Relaxed structures: Hf2Ta4C5

In Hf2Ta4C5, one C atom in 15 (next to 6 Hf) was replaced by B, N or Si. All runs used one cell of 33 atoms, in which the atoms and the lattice relaxed.

Hf2Ta4C5 (C2/m), relaxed in r2SCAN:
{"group": "C2/m", "cell": {"a": 5.996, "b": 3.46, "c": 14.225, "beta": 98.08}, "sites": [["C", "2a", 0, 0, 0], ["C", "4i", 0.1382, 0, 0.4148], ["C", "4i", 0.2304, 0.5, 0.1908], ["Hf", "4i", 0.1374, 0.5, 0.9122], ["Ta", "4i", 0.0869, 0, 0.2607], ["Ta", "4i", 0.1911, 0, 0.5735]]}

Hf2Ta4C5 (C2/m), relaxed in PBEsol:
{"group": "C2/m", "cell": {"a": 5.987, "b": 3.452, "c": 14.055, "beta": 98.15}, "sites": [["C", "2a", 0, 0, 0], ["C", "4i", 0.138, 0, 0.4143], ["C", "4i", 0.2304, 0.5, 0.1911], ["Hf", "4i", 0.1375, 0.5, 0.9124], ["Ta", "4i", 0.0866, 0, 0.26], ["Ta", "4i", 0.191, 0, 0.5737]]}

Hf2Ta4C5 (C2/m), relaxed in HSE06:
{"group": "C2/m", "cell": {"a": 5.987, "b": 3.455, "c": 14.201, "beta": 98.09}, "sites": [["C", "2a", 0, 0, 0], ["C", "4i", 0.1383, 0, 0.4149], ["C", "4i", 0.2307, 0.5, 0.1916], ["Hf", "4i", 0.1374, 0.5, 0.9121], ["Ta", "4i", 0.087, 0, 0.2611], ["Ta", "4i", 0.1909, 0, 0.5731]]}

Hf2Ta4C5 (C2/m), relaxed in HISS:
{"group": "C2/m", "cell": {"a": 5.965, "b": 3.445, "c": 14.177, "beta": 98.08}, "sites": [["C", "2a", 0, 0, 0], ["C", "4i", 0.1384, 0, 0.4152], ["C", "4i", 0.2307, 0.5, 0.1916], ["Hf", "4i", 0.1373, 0.5, 0.912], ["Ta", "4i", 0.0872, 0, 0.2614], ["Ta", "4i", 0.191, 0, 0.5729]]}

B substituting for C (next to 6 Hf) in Hf2Ta4C5 (C2/m), 1 in 15, relaxed in r2SCAN:
{"group": "C2/m", "cell": {"a": 6.023, "b": 10.426, "c": 14.208, "beta": 98.09}, "sites": [["B", "2a", 0, 0, 0], ["C", "4g", 0, 0.333, 0], ["C", "4i", 0.1381, 0, 0.4131], ["C", "4i", 0.2261, 0.5, 0.1877], ["C", "8j", 0.1385, 0.3337, 0.4161], ["C", "8j", 0.2334, 0.1677, 0.1966], ["Hf", "4i", 0.1287, 0.5, 0.9108], ["Hf", "8j", 0.1423, 0.1693, 0.9116], ["Ta", "4i", 0.0797, 0, 0.2597], ["Ta", "4i", 0.19, 0, 0.5724], ["Ta", "8j", 0.0908, 0.3362, 0.2625], ["Ta", "8j", 0.1916, 0.3333, 0.5738]]}

B substituting for C (next to 6 Hf) in Hf2Ta4C5 (C2/m), 1 in 15, relaxed in PBEsol:
{"group": "C2/m", "cell": {"a": 6.004, "b": 10.395, "c": 14.064, "beta": 98.16}, "sites": [["B", "2a", 0, 0, 0], ["C", "4g", 0, 0.3333, 0], ["C", "4i", 0.1379, 0, 0.4131], ["C", "4i", 0.2282, 0.5, 0.1909], ["C", "8j", 0.1383, 0.3336, 0.4154], ["C", "8j", 0.232, 0.1677, 0.1933], ["Hf", "4i", 0.1291, 0.5, 0.9112], ["Hf", "8j", 0.1414, 0.1704, 0.9113], ["Ta", "4i", 0.0844, 0, 0.2588], ["Ta", "4i", 0.1902, 0, 0.573], ["Ta", "8j", 0.0879, 0.3341, 0.2615], ["Ta", "8j", 0.1916, 0.3335, 0.5739]]}

B substituting for C (next to 6 Hf) in Hf2Ta4C5 (C2/m), 1 in 15, relaxed in HSE06:
{"group": "C2/m", "cell": {"a": 6.026, "b": 10.422, "c": 14.161, "beta": 98.11}, "sites": [["B", "2a", 0, 0, 0], ["C", "4g", 0, 0.3327, 0], ["C", "4i", 0.137, 0, 0.4129], ["C", "4i", 0.2244, 0.5, 0.1848], ["C", "8j", 0.139, 0.3335, 0.4167], ["C", "8j", 0.2354, 0.1675, 0.2017], ["Hf", "4i", 0.127, 0.5, 0.9101], ["Hf", "8j", 0.1439, 0.1683, 0.9115], ["Ta", "4i", 0.0746, 0, 0.2604], ["Ta", "4i", 0.1902, 0, 0.5713], ["Ta", "8j", 0.094, 0.3387, 0.2635], ["Ta", "8j", 0.1914, 0.3334, 0.5742]]}

B substituting for C (next to 6 Hf) in Hf2Ta4C5 (C2/m), 1 in 15, relaxed in HISS:
{"group": "C2/m", "cell": {"a": 6.013, "b": 10.397, "c": 14.117, "beta": 98.09}, "sites": [["B", "2a", 0, 0, 0], ["C", "4g", 0, 0.3325, 0], ["C", "4i", 0.1362, 0, 0.4133], ["C", "4i", 0.2235, 0.5, 0.1835], ["C", "8j", 0.1396, 0.3329, 0.4172], ["C", "8j", 0.2367, 0.1674, 0.2048], ["Hf", "4i", 0.1264, 0.5, 0.9098], ["Hf", "8j", 0.1448, 0.1676, 0.9116], ["Ta", "4i", 0.0722, 0, 0.2612], ["Ta", "4i", 0.1909, 0, 0.571], ["Ta", "8j", 0.0959, 0.34, 0.2642], ["Ta", "8j", 0.191, 0.3336, 0.5744]]}

N substituting for C (next to 6 Hf) in Hf2Ta4C5 (C2/m), 1 in 15, relaxed in r2SCAN:
{"group": "C2/m", "cell": {"a": 5.983, "b": 10.357, "c": 14.216, "beta": 98.09}, "sites": [["C", "4g", 0, 0.3333, 0], ["C", "4i", 0.1382, 0, 0.4154], ["C", "4i", 0.2321, 0.5, 0.1883], ["C", "8j", 0.138, 0.3333, 0.4144], ["C", "8j", 0.2284, 0.1655, 0.1878], ["Hf", "4i", 0.1371, 0.5, 0.912], ["Hf", "8j", 0.1373, 0.1668, 0.9119], ["N", "2a", 0, 0, 0], ["Ta", "4i", 0.0874, 0, 0.2604], ["Ta", "4i", 0.1916, 0, 0.574], ["Ta", "8j", 0.0865, 0.3331, 0.2597], ["Ta", "8j", 0.1912, 0.3333, 0.5737]]}

N substituting for C (next to 6 Hf) in Hf2Ta4C5 (C2/m), 1 in 15, relaxed in PBEsol:
{"group": "C2/m", "cell": {"a": 5.972, "b": 10.34, "c": 14.043, "beta": 98.18}, "sites": [["C", "4g", 0, 0.3333, 0], ["C", "4i", 0.1381, 0, 0.4149], ["C", "4i", 0.2319, 0.5, 0.1889], ["C", "8j", 0.1378, 0.3333, 0.4138], ["C", "8j", 0.2288, 0.1656, 0.1885], ["Hf", "4i", 0.1377, 0.5, 0.9124], ["Hf", "8j", 0.1371, 0.1665, 0.9124], ["N", "2a", 0, 0, 0], ["Ta", "4i", 0.0872, 0, 0.2598], ["Ta", "4i", 0.1916, 0, 0.5742], ["Ta", "8j", 0.0863, 0.3331, 0.2588], ["Ta", "8j", 0.1912, 0.3333, 0.5738]]}

N substituting for C (next to 6 Hf) in Hf2Ta4C5 (C2/m), 1 in 15, relaxed in HSE06:
{"group": "C2/m", "cell": {"a": 5.973, "b": 10.34, "c": 14.196, "beta": 98.1}, "sites": [["C", "4g", 0, 0.3333, 0], ["C", "4i", 0.138, 0, 0.4155], ["C", "4i", 0.2324, 0.5, 0.1891], ["C", "8j", 0.1381, 0.3332, 0.4144], ["C", "8j", 0.2286, 0.1654, 0.1885], ["Hf", "4i", 0.1372, 0.5, 0.9118], ["Hf", "8j", 0.1371, 0.1668, 0.9118], ["N", "2a", 0, 0, 0], ["Ta", "4i", 0.0876, 0, 0.2608], ["Ta", "4i", 0.1915, 0, 0.5736], ["Ta", "8j", 0.0866, 0.3331, 0.2601], ["Ta", "8j", 0.191, 0.3333, 0.5733]]}

N substituting for C (next to 6 Hf) in Hf2Ta4C5 (C2/m), 1 in 15, relaxed in HISS:
{"group": "C2/m", "cell": {"a": 5.95, "b": 10.304, "c": 14.18, "beta": 98.09}, "sites": [["C", "4g", 0, 0.3333, 0], ["C", "4i", 0.1381, 0, 0.4159], ["C", "4i", 0.2326, 0.5, 0.189], ["C", "8j", 0.1381, 0.3332, 0.4147], ["C", "8j", 0.2285, 0.1654, 0.1882], ["Hf", "4i", 0.1371, 0.5, 0.9117], ["Hf", "8j", 0.137, 0.1669, 0.9115], ["N", "2a", 0, 0, 0], ["Ta", "4i", 0.088, 0, 0.261], ["Ta", "4i", 0.1916, 0, 0.5735], ["Ta", "8j", 0.0867, 0.333, 0.2605], ["Ta", "8j", 0.1911, 0.3333, 0.5731]]}

Si substituting for C (next to 6 Hf) in Hf2Ta4C5 (C2/m), 1 in 15, relaxed in r2SCAN:
{"group": "C2/m", "cell": {"a": 6.114, "b": 10.502, "c": 14.184, "beta": 98.19}, "sites": [["C", "4g", 0, 0.3331, 0], ["C", "4i", 0.1359, 0, 0.4125], ["C", "4i", 0.2264, 0.5, 0.1875], ["C", "8j", 0.1388, 0.3333, 0.4184], ["C", "8j", 0.2369, 0.1681, 0.2051], ["Hf", "4i", 0.107, 0.5, 0.9071], ["Hf", "8j", 0.1547, 0.1788, 0.9073], ["Si", "2a", 0, 0, 0], ["Ta", "4i", 0.0758, 0, 0.2595], ["Ta", "4i", 0.1896, 0, 0.571], ["Ta", "8j", 0.0939, 0.3392, 0.2658], ["Ta", "8j", 0.1911, 0.3336, 0.5746]]}

Si substituting for C (next to 6 Hf) in Hf2Ta4C5 (C2/m), 1 in 15, relaxed in PBEsol:
{"group": "C2/m", "cell": {"a": 6.078, "b": 10.491, "c": 14.04, "beta": 98.26}, "sites": [["C", "4g", 0, 0.3332, 0], ["C", "4i", 0.1366, 0, 0.4122], ["C", "4i", 0.2287, 0.5, 0.1909], ["C", "8j", 0.139, 0.3337, 0.4179], ["C", "8j", 0.2349, 0.1678, 0.2006], ["Hf", "4i", 0.1068, 0.5, 0.9072], ["Hf", "8j", 0.1518, 0.1803, 0.9072], ["Si", "2a", 0, 0, 0], ["Ta", "4i", 0.0801, 0, 0.2582], ["Ta", "4i", 0.1896, 0, 0.5716], ["Ta", "8j", 0.0914, 0.3367, 0.2647], ["Ta", "8j", 0.1918, 0.3336, 0.5748]]}

Si substituting for C (next to 6 Hf) in Hf2Ta4C5 (C2/m), 1 in 15, relaxed in HSE06:
{"group": "C2/m", "cell": {"a": 6.122, "b": 10.479, "c": 14.142, "beta": 98.2}, "sites": [["C", "4g", 0, 0.333, 0], ["C", "4i", 0.1348, 0, 0.4127], ["C", "4i", 0.2258, 0.5, 0.1861], ["C", "8j", 0.1389, 0.3332, 0.4189], ["C", "8j", 0.2385, 0.1681, 0.2089], ["Hf", "4i", 0.1066, 0.5, 0.9067], ["Hf", "8j", 0.1566, 0.1781, 0.9071], ["Si", "2a", 0, 0, 0], ["Ta", "4i", 0.0733, 0, 0.2606], ["Ta", "4i", 0.1896, 0, 0.5701], ["Ta", "8j", 0.0955, 0.3407, 0.2667], ["Ta", "8j", 0.1907, 0.3335, 0.575]]}

Si substituting for C (next to 6 Hf) in Hf2Ta4C5 (C2/m), 1 in 15, relaxed in HISS:
{"group": "C2/m", "cell": {"a": 6.115, "b": 10.448, "c": 14.103, "beta": 98.21}, "sites": [["C", "4g", 0, 0.3329, 0], ["C", "4i", 0.1348, 0, 0.4131], ["C", "4i", 0.2256, 0.5, 0.1849], ["C", "8j", 0.139, 0.3331, 0.4192], ["C", "8j", 0.2395, 0.1683, 0.2118], ["Hf", "4i", 0.1067, 0.5, 0.9067], ["Hf", "8j", 0.1578, 0.1775, 0.9069], ["Si", "2a", 0, 0, 0], ["Ta", "4i", 0.0716, 0, 0.2613], ["Ta", "4i", 0.1896, 0, 0.5698], ["Ta", "8j", 0.0965, 0.3422, 0.2673], ["Ta", "8j", 0.1905, 0.3335, 0.5752]]}
